Relaxed structures: Ni3Sn4

Films of Ni3Sn4 with (110) faces were cut to different thicknesses. Each has the bulk's composition, and bare surfaces. The in-plane lattice was held at the bulk's, and all atoms relaxed.

The (110) surface of Ni3Sn4 (C2/m), 7.8 Å film, relaxed in PBE (VASP):
14
Lattice="5.2707 -0.0003 0 -1.6007 6.2862 0 0 0 20.1913" pbc="T T F"
Sn 2.287 5.972 6.59
Sn 3.695 3.202 7.359
Ni 1.063 3.736 7.49
Ni -0.037 1.363 8.133
Sn -0.079 5.721 8.711
Ni 2.64 5.156 9.106
Sn 1.407 2.819 9.858
Sn 3.864 1.194 10.334
Ni 1.029 5.143 11.085
Sn 3.749 4.578 11.48
Ni 0.037 2.65 12.058
Ni 4.207 0.277 12.701
Sn 1.576 0.811 12.832
Sn 1.383 4.327 13.602
